Relaxed structures: MoSbF

In MoSbF, every Sb atom was replaced by P or Bi. Each began in the structure of MoSbF, and the atoms and the lattice relaxed within its symmetry.

MoSbF (P-6m2), spin-polarized, unstable to distortion according to a learned potential, relaxed in rev-vdW-DF2 (VASP):
{"group": "P-6m2", "cell": {"a": 3.141, "c": 13.045}, "sites": [["F", "2i", "2/3", "1/3", 0.3975], ["Mo", "1d", "1/3", "2/3", 0.5], ["Mo", "1e", "2/3", "1/3", 0], ["Sb", "2h", "1/3", "2/3", 0.1654]]}

MoBiF (P-6m2), held on the lattice of MoSbF, spin-polarized, relaxed in rev-vdW-DF2 (VASP):
{"group": "P-6m2", "cell": {"a": 3.141, "c": 13.048}, "sites": [["Bi", "2h", "1/3", "2/3", 0.1742], ["F", "2i", "2/3", "1/3", 0.396], ["Mo", "1d", "1/3", "2/3", 0.5], ["Mo", "1e", "2/3", "1/3", 0]]}
